Ta2Ir3Co3 (P-6m2)

Ta2Ir3Co3 was modelled from Mo2Ir3Co3 (P-6m2) by replacing Mo by Ta.

VASP relaxed the cell in r2SCAN, with PBE PAW potentials (Co, Ta_pv, Ir), a 450 eV cutoff, Gaussian smearing of 0.1 eV. A copy was also relaxed with PBEsol (VASP) and the machine-learned potential PET-OMat-S.

Computing times, on virtual CPUs of a shared Intel Xeon server
Method | k-points | One run
r2SCAN (VASP) | 8×8×9 | not given
PBEsol (VASP) | 8×8×9 | not given
mTASK (VASP) | 8×8×9 | not given
PET-OMat-S | n/a | under 1 s on 1 CPU
PBEsol+DMFT (w2dynamics) | 10×10×10 | 6.3 min on 8 CPUs
One run is the wall time to compute the 8-atom cell from scratch, at fixed geometry with those k-points, plus any analysis of its bands, orbitals and charges, which differs between methods. DMFT's k-points and times are for primitive cells, which can have fewer atoms, and one run covers its bands and all the iterations of its loop.

The properties listed below are for a state with no moment on Co. The density of states is a broadened average over interpolated bands, and can be 20% or more from the value at the Fermi level itself.

{"space_group": "P-6m2 (No. 187)", "abc_angstrom": [5.412, 5.412, 4.271], "angles": [90, 90, 120], "sites": [["Co", "3j", 0.1704, 0.3409, 0], ["Ta", "1e", 0.6667, 0.3333, 0], ["Ta", "1b", 0, 0, 0.5], ["Ir", "3k", 0.0113, 0.5057, 0.5]]}

Property | r2SCAN | PBEsol | PET-OMat-S
Formation energy (eV/atom) | −0.376 | −0.448 | −0.441
Volume per atom (Å³) | 13.54 | 13.34 | 13.79
Bulk modulus (GPa) | n/a | n/a | 262
Density of states at E_F (states/eV per atom) | 0.68 | 0.74 | n/a

It has no band gap in r2SCAN, and the states at the Fermi level are mainly Co d and Ir d. Dynamical mean-field theory (PBEsol+DMFT in w2dynamics; U = 7.3 eV and J = 0.88 eV on Co d) describes the paramagnet at 600 K. Such results depend on U and J. The paramagnet is a Fermi liquid. It has a mass enhancement of 1.5 and no large unscreened d moment.

At 0 K, PET-OMat-S finds no imaginary vibration in a supercell of 64 atoms.